Relaxed structures: ZrSiO4

In ZrSiO4, one O atom in 16 was replaced by H, C or Br. All runs used one cell of 24 atoms, in which the atoms and the lattice relaxed.

ZrSiO4 (I41/a), relaxed in r2SCANh:
{"group": "I4_1/a", "origin": 2, "cell": {"a": 4.728, "c": 10.502}, "sites": [["O", "16f", 0.1567, 0.4913, 0.2976], ["Si", "4b", 0, 0.25, 0.625], ["Zr", "4a", 0, 0.25, 0.125]]}

H substituting for O in ZrSiO4 (I41/a), 1 in 16, spin-polarized, relaxed in HSE06:
24
Lattice="2.3458 2.4619 -5.2523 -2.3613 -2.3442 -5.2063 -4.6982 4.7977 -0.0602" pbc="T T T"
O -3.562 3.269 -9.718
O -1.136 1.72 -9.625
Zr -4.704 2.598 -7.93
O -3.072 3.696 -7.102
O -1.718 1.312 -7
O 0.736 1.319 -6.065
O -5.438 3.638 -6.091
O -0.733 3.576 -6.092
H -4.02 1.026 -6.009
Zr -7.023 2.449 -5.281
Zr -2.39 2.46 -5.291
Si 0.002 0.088 -5.227
Si -0.004 4.761 -5.248
O -3.496 4.144 -4.458
O -1.217 0.806 -4.391
O -3.504 1.688 -3.509
O 1.22 1.744 -3.458
O -5.904 3.204 -3.468
O -1.253 3.232 -3.415
Si -0.037 2.431 -2.658
Si -4.675 2.464 -2.651
Zr -2.361 0.037 -2.631
O -0.741 1.192 -1.822
O -3.879 3.669 -1.834

H substituting for O in ZrSiO4 (I41/a), 1 in 16, spin-polarized, relaxed in PBEsol:
24
Lattice="2.3453 2.4539 -5.2275 -2.3677 -2.3523 -5.1921 -4.7072 4.8008 -0.0556" pbc="T T T"
O -3.571 3.26 -9.672
O -1.136 1.702 -9.58
Zr -4.719 2.579 -7.902
Zr -0.028 2.476 -7.842
O -3.086 3.669 -7.051
O -1.727 1.302 -6.964
O 0.74 1.309 -6.055
O -5.463 3.638 -6.082
O -0.747 3.563 -6.06
H -4.03 1.095 -6.011
Zr -7.035 2.442 -5.26
Zr -2.39 2.457 -5.253
Si -0.003 0.079 -5.21
Si 0.007 4.769 -5.235
O -1.221 0.813 -4.366
O -3.505 4.122 -4.435
O -3.511 1.673 -3.504
O 1.218 1.725 -3.453
O -5.917 3.201 -3.464
O -1.265 3.223 -3.411
Si -0.041 2.421 -2.644
Si -4.687 2.455 -2.636
O -0.76 1.19 -1.793
O -3.879 3.664 -1.818

H substituting for O in ZrSiO4 (I41/a), 1 in 16, spin-polarized, relaxed in r2SCAN:
24
Lattice="2.3539 2.4656 -5.2688 -2.3672 -2.3568 -5.2258 -4.7057 4.8078 -0.0552" pbc="T T T"
O -1.135 1.721 -9.659
O -3.562 3.265 -9.748
Zr -4.706 2.592 -7.951
O -3.068 3.701 -7.121
O -1.724 1.306 -7.022
O 0.736 1.316 -6.084
O -5.446 3.643 -6.106
O -0.731 3.578 -6.103
H -4.035 1.024 -6.029
Zr -7.038 2.446 -5.295
Zr -2.392 2.465 -5.304
Si -0.001 4.77 -5.266
Si 0 0.084 -5.246
O -3.502 4.148 -4.474
O -1.22 0.803 -4.412
O -3.508 1.692 -3.516
O 1.222 1.749 -3.467
O -5.911 3.204 -3.475
O -1.25 3.23 -3.427
Si -0.034 2.434 -2.662
Si -4.681 2.467 -2.656
Zr -2.367 0.029 -2.639
O -0.742 1.193 -1.83
O -3.888 3.672 -1.837

H substituting for O in ZrSiO4 (I41/a), 1 in 16, spin-polarized, relaxed in r2SCAN+rVV10:
24
Lattice="2.3499 2.4578 -5.2509 -2.3614 -2.3546 -5.2097 -4.6994 4.8011 -0.0516" pbc="T T T"
O -3.554 3.256 -9.711
O -1.132 1.714 -9.624
Zr -4.698 2.583 -7.921
O -3.063 3.691 -7.09
O -1.72 1.301 -6.998
O 0.735 1.31 -6.068
O -5.438 3.638 -6.087
O -0.73 3.569 -6.083
H -4.023 1.029 -6.015
Zr -7.025 2.442 -5.275
Zr -2.391 2.458 -5.285
Si 0 0.082 -5.229
Si 0.001 4.763 -5.248
O -3.497 4.139 -4.452
O -1.218 0.802 -4.394
O -3.503 1.686 -3.507
O 1.221 1.743 -3.459
O -5.902 3.199 -3.464
O -1.252 3.221 -3.416
Si -0.035 2.426 -2.654
Zr -2.364 0.026 -2.628
Si -4.673 2.462 -2.645
O -0.74 1.187 -1.818
O -3.879 3.665 -1.825

H substituting for O in ZrSiO4 (I41/a), 1 in 16, spin-polarized, relaxed in r2SCANh:
24
Lattice="2.3486 2.4609 -5.2561 -2.3597 -2.3492 -5.2108 -4.6958 4.7982 -0.0555" pbc="T T T"
O -3.553 3.261 -9.723
O -1.132 1.72 -9.633
Zr -4.696 2.591 -7.929
O -3.062 3.698 -7.105
O -1.717 1.306 -7.005
O 0.734 1.315 -6.068
O -5.431 3.637 -6.09
O -0.727 3.574 -6.091
H -4.021 1.015 -6.012
Zr -7.02 2.445 -5.28
Zr -2.389 2.459 -5.294
Si -0.003 4.76 -5.25
Si 0.002 0.086 -5.231
O -3.494 4.145 -4.459
O -1.216 0.801 -4.398
O -3.5 1.69 -3.507
O 1.221 1.747 -3.459
O -5.898 3.199 -3.466
O -1.249 3.226 -3.416
Si -0.034 2.429 -2.657
Si -4.67 2.464 -2.65
Zr -2.36 0.033 -2.632
O -0.736 1.19 -1.826
O -3.879 3.666 -1.832

C substituting for O in ZrSiO4 (I41/a), 1 in 16, spin-polarized, relaxed in HSE06:
24
Lattice="2.3985 2.4692 -5.2873 -2.3691 -2.3653 -5.227 -4.6998 4.767 -0.0337" pbc="T T T"
O -1.092 1.685 -9.669
O -3.595 3.18 -9.703
Si -2.356 0.065 -7.856
Zr -4.686 2.529 -7.929
O -1.588 1.3 -7.068
O -3.044 3.663 -7.114
C -4.022 1.245 -6.095
O 0.793 1.307 -6.083
O -0.703 3.531 -6.092
O -5.446 3.613 -6.109
Si 0.022 0.077 -5.275
Zr -7.041 2.395 -5.268
Zr -2.315 2.468 -5.278
Si 0.001 4.73 -5.23
O -3.48 4.075 -4.476
O -1.212 0.794 -4.448
O -3.474 1.655 -3.455
O 1.233 1.711 -3.47
O -5.911 3.141 -3.475
O -1.179 3.203 -3.472
Zr -2.356 0.005 -2.636
Si -4.688 2.413 -2.637
O -0.738 1.18 -1.836
O -3.933 3.654 -1.841

C substituting for O in ZrSiO4 (I41/a), 1 in 16, spin-polarized, relaxed in PBEsol:
24
Lattice="2.3978 2.4729 -5.2697 -2.3715 -2.3715 -5.2122 -4.6992 4.7743 -0.0338" pbc="T T T"
O -3.597 3.193 -9.671
O -1.091 1.681 -9.631
Zr -4.687 2.528 -7.905
Si -2.363 0.063 -7.824
O -3.053 3.663 -7.081
O -1.578 1.3 -7.036
C -4.015 1.24 -6.102
O 0.802 1.31 -6.074
O -0.712 3.533 -6.084
O -5.457 3.616 -6.095
Si 0.02 0.079 -5.257
Zr -2.329 2.465 -5.265
Zr -7.042 2.398 -5.246
Si 0.005 4.741 -5.223
O -3.48 4.075 -4.451
O -1.217 0.802 -4.423
O -3.474 1.651 -3.458
O 1.23 1.709 -3.468
O -5.913 3.152 -3.469
O -1.182 3.215 -3.468
Zr -2.357 0.003 -2.627
Si -4.688 2.413 -2.626
O -0.744 1.173 -1.817
O -3.92 3.66 -1.828

C substituting for O in ZrSiO4 (I41/a), 1 in 16, spin-polarized, relaxed in r2SCAN:
24
Lattice="2.4043 2.4735 -5.3085 -2.3723 -2.3713 -5.2478 -4.7105 4.7788 -0.0319" pbc="T T T"
O -1.095 1.69 -9.71
O -3.598 3.184 -9.743
Zr -4.692 2.532 -7.957
Si -2.359 0.063 -7.888
O -1.591 1.299 -7.099
O -3.047 3.673 -7.143
C -4.03 1.249 -6.119
O 0.793 1.306 -6.104
O -0.702 3.54 -6.115
O -5.456 3.624 -6.129
Si 0.022 0.077 -5.293
Zr -7.055 2.401 -5.286
Zr -2.323 2.471 -5.299
Si 0.003 4.744 -5.255
O -1.212 0.794 -4.466
O -3.489 4.085 -4.492
O -3.481 1.661 -3.465
O 1.235 1.715 -3.483
O -5.921 3.148 -3.485
O -1.181 3.205 -3.481
Zr -2.36 0.005 -2.644
Si -4.697 2.418 -2.647
O -0.736 1.183 -1.844
O -3.945 3.661 -1.849

C substituting for O in ZrSiO4 (I41/a), 1 in 16, spin-polarized, relaxed in r2SCAN+rVV10:
24
Lattice="2.4002 2.4696 -5.2907 -2.3687 -2.3685 -5.2308 -4.7029 4.7723 -0.0315" pbc="T T T"
O -1.093 1.687 -9.674
O -3.593 3.18 -9.709
Si -2.355 0.062 -7.862
Zr -4.686 2.528 -7.931
O -1.588 1.296 -7.071
O -3.042 3.667 -7.115
C -4.025 1.246 -6.101
O 0.792 1.304 -6.088
O -0.7 3.534 -6.097
O -5.448 3.619 -6.112
Si 0.022 0.077 -5.276
Zr -7.044 2.398 -5.268
Zr -2.321 2.467 -5.282
Si 0.003 4.736 -5.237
O -3.484 4.08 -4.473
O -1.211 0.792 -4.448
O -3.475 1.659 -3.458
O 1.232 1.714 -3.476
O -5.911 3.143 -3.477
O -1.18 3.201 -3.472
Zr -2.356 0.004 -2.635
Si -4.689 2.414 -2.638
O -0.734 1.179 -1.834
O -3.938 3.657 -1.841

C substituting for O in ZrSiO4 (I41/a), 1 in 16, spin-polarized, relaxed in r2SCANh:
24
Lattice="2.3992 2.4681 -5.2928 -2.3675 -2.3656 -5.2321 -4.7009 4.7681 -0.0321" pbc="T T T"
O -1.093 1.687 -9.68
O -3.592 3.176 -9.713
Si -2.353 0.063 -7.865
Zr -4.685 2.528 -7.934
O -1.589 1.296 -7.077
O -3.04 3.665 -7.121
C -4.024 1.246 -6.097
O 0.79 1.304 -6.087
O -0.699 3.532 -6.096
O -5.444 3.616 -6.113
Si 0.022 0.077 -5.279
Zr -7.041 2.396 -5.271
Zr -2.316 2.467 -5.283
Si 0.001 4.731 -5.236
O -1.21 0.791 -4.453
O -3.482 4.077 -4.479
O -3.474 1.659 -3.455
O 1.232 1.713 -3.474
O -5.909 3.139 -3.477
O -1.178 3.198 -3.472
Zr -2.355 0.005 -2.637
Si -4.687 2.413 -2.64
O -0.734 1.181 -1.839
O -3.938 3.653 -1.844

Br substituting for O in ZrSiO4 (I41/a), 1 in 16, spin-polarized, relaxed in HSE06:
24
Lattice="2.4249 2.5166 -5.3638 -2.4822 -2.4195 -5.3467 -4.7921 4.8204 -0.0703" pbc="T T T"
O -3.827 3.126 -9.839
O -1.159 1.789 -9.744
Si -2.402 0.06 -7.937
O -3.113 3.676 -7.327
O -1.674 1.345 -7.207
O -5.611 3.768 -6.436
O 0.732 1.3 -6.294
Br -4.284 1.193 -6.196
O -0.716 3.513 -6.09
Si -0.001 0.08 -5.472
Zr -2.314 2.468 -5.341
Si -0.238 4.375 -4.788
O -3.594 4.129 -4.676
O -1.232 0.788 -4.586
O 1.195 1.801 -3.582
O -6.047 3.121 -3.639
O -1.008 3.325 -3.628
O -3.444 1.749 -3.448
Zr -2.556 5.096 -2.86
Zr -2.355 -0.042 -2.704
Si -4.811 2.427 -2.747
O -4.141 3.77 -2.032
O -0.768 1.232 -1.948
Zr -4.768 4.825 -0.139

Br substituting for O in ZrSiO4 (I41/a), 1 in 16, spin-polarized, relaxed in PBEsol:
24
Lattice="2.4265 2.5277 -5.314 -2.4882 -2.4037 -5.2866 -4.8077 4.824 -0.0835" pbc="T T T"
O -1.136 1.783 -9.701
Si -2.385 0.084 -7.841
O -3.159 3.686 -7.258
O -1.645 1.38 -7.127
O -5.675 3.785 -6.363
O 0.763 1.328 -6.19
Br -4.305 1.243 -6.127
O -0.696 3.521 -6.099
Si -0.019 0.098 -5.386
Zr -2.328 2.498 -5.291
Si -0.231 4.393 -4.795
O -3.637 4.14 -4.597
O -1.244 0.8 -4.489
O -1.39 5.555 -4.523
O 1.213 1.818 -3.573
O -6.074 3.111 -3.646
O -0.993 3.357 -3.598
O -3.458 1.75 -3.412
Zr -2.575 5.07 -2.869
Zr -2.357 -0.004 -2.678
Si -4.843 2.426 -2.725
O -4.184 3.779 -1.994
O -0.754 1.239 -1.898
Zr -4.77 4.815 -0.142

Br substituting for O in ZrSiO4 (I41/a), 1 in 16, spin-polarized, relaxed in r2SCAN:
24
Lattice="2.4301 2.533 -5.3658 -2.4872 -2.4096 -5.3364 -4.8149 4.8397 -0.0817" pbc="T T T"
O -3.859 3.148 -9.868
O -1.156 1.808 -9.768
Si -2.401 0.088 -7.94
O -3.136 3.707 -7.338
O -1.672 1.367 -7.205
O -5.643 3.802 -6.423
O 0.741 1.32 -6.261
Br -4.321 1.244 -6.179
O -0.702 3.531 -6.122
Si -0.007 0.095 -5.446
Zr -2.331 2.489 -5.346
Si -0.24 4.393 -4.818
O -3.628 4.163 -4.66
O -1.235 0.793 -4.555
O -6.074 3.124 -3.658
O 1.209 1.821 -3.589
O -0.998 3.348 -3.639
O -3.459 1.768 -3.439
Zr -2.574 5.111 -2.88
Si -4.838 2.44 -2.755
Zr -2.361 -0.015 -2.7
O -4.19 3.792 -2.032
O -0.756 1.259 -1.936
Zr -4.777 4.836 -0.15

Br substituting for O in ZrSiO4 (I41/a), 1 in 16, spin-polarized, relaxed in r2SCAN+rVV10:
24
Lattice="2.4276 2.5272 -5.3458 -2.4819 -2.4076 -5.3169 -4.8027 4.8276 -0.0787" pbc="T T T"
O -3.852 3.138 -9.835
O -1.147 1.8 -9.732
Si -2.392 0.083 -7.905
O -3.126 3.691 -7.305
O -1.664 1.364 -7.176
O -5.634 3.793 -6.4
Br -4.31 1.237 -6.153
O 0.747 1.314 -6.24
O -0.694 3.522 -6.103
Si -0.006 0.094 -5.425
Zr -2.323 2.485 -5.326
Si -0.235 4.386 -4.8
O -3.619 4.148 -4.637
O -1.23 0.791 -4.533
O 1.205 1.817 -3.582
O -6.059 3.11 -3.647
O -0.997 3.344 -3.621
O -3.447 1.761 -3.425
Zr -2.568 5.093 -2.869
Zr -2.353 -0.016 -2.689
Si -4.827 2.43 -2.741
O -4.179 3.782 -2.021
O -0.755 1.254 -1.922
Zr -4.766 4.825 -0.146

Br substituting for O in ZrSiO4 (I41/a), 1 in 16, spin-polarized, relaxed in r2SCANh:
24
Lattice="2.425 2.5174 -5.3652 -2.4807 -2.4159 -5.3453 -4.7955 4.8224 -0.0716" pbc="T T T"
O -3.829 3.127 -9.843
O -1.16 1.794 -9.748
Si -2.401 0.066 -7.944
O -3.109 3.68 -7.328
O -1.676 1.345 -7.209
O -5.61 3.773 -6.431
O 0.731 1.299 -6.287
Br -4.29 1.2 -6.193
O -0.71 3.515 -6.095
Si -0.002 0.082 -5.467
Zr -2.317 2.472 -5.345
Si -0.239 4.376 -4.793
O -3.6 4.134 -4.674
O -1.231 0.788 -4.582
O 1.196 1.806 -3.584
O -6.048 3.118 -3.639
O -1.005 3.326 -3.632
O -3.445 1.756 -3.445
Zr -2.559 5.097 -2.862
Zr -2.354 -0.037 -2.702
Si -4.813 2.429 -2.748
O -4.153 3.773 -2.032
O -0.762 1.24 -1.949
Zr -4.771 4.827 -0.14
